GaAl2N2P (I-4m2)

This crystal was modelled from GaAl2N2As (I-4m2; itself made from AlN by substitution) by replacing As by P.

Our DFT code relaxed the cell in r2SCAN, with our DFT code's soft PAW datasets, plane waves to 500 eV, Gaussian smearing of 0.1 eV. That geometry also served for the hybrid HSE06 (our DFT code). A copy was also relaxed with PBEsol (our DFT code).

Computing times, on virtual CPUs of a shared AMD EPYC server
Method | k-points | One run
r2SCAN (our DFT code) | 11×11×11 | 49 s on 1 CPU
PBEsol (our DFT code) | 11×11×11 | 32 s on 1 CPU
revTPSS (VASP) | 11×11×11 | not given
MS1 (VASP) | 11×11×11 | not given
HSE06 (our DFT code) | 9×9×9 | 2 min on 4 CPUs
One run is the wall time to compute the 6-atom cell from scratch, at fixed geometry with those k-points, plus any analysis of its bands, orbitals and charges, which differs between methods.

The formation energy's elemental references include orthorhombic P. The hardness isn't simulated, but is estimated as 0.151 times the shear modulus, by Teter's empirical rule. In tests on known covalent crystals, that was typically within 20% of the measured hardness, and at times 50% off. It leaves out the hardening of real samples by alloying, dopants and other defects. The density of states is a broadened average over interpolated bands, and can be 20% or more from the value at the Fermi level itself.

The crystal is tetragonal (I-4m2). Its primitive cell in POSCAR format:
GaAl2N2P
1.0
0 -3.3873 0
-3.3873 0 0
1.6936 -1.6936 -7.1096
N Al Ga P
2 2 1 1
Direct
0.9258 0.5742 0.1484
0.5742 0.9258 0.8516
0.1439 0.8561 0.7121
0.8561 0.1439 0.2879
0.5 0.5 0
0.25 0.25 0.5

Band gap (eV): r2SCAN gives 0.22, HSE06 gives 0.67, PBEsol gives 0.00
Formation energy (eV/atom): r2SCAN gives −0.760, PBEsol gives −0.652
Volume per atom (Å³): r2SCAN gives 13.60, PBEsol gives 13.58
Bulk modulus (GPa): PBEsol gives 142
Vickers hardness estimate (GPa): PBEsol gives 10.2
Density of states at E_F (states/eV per atom): PBEsol gives 0.07

At 0 K, PBEsol finds no imaginary vibration in a supercell of 384 atoms.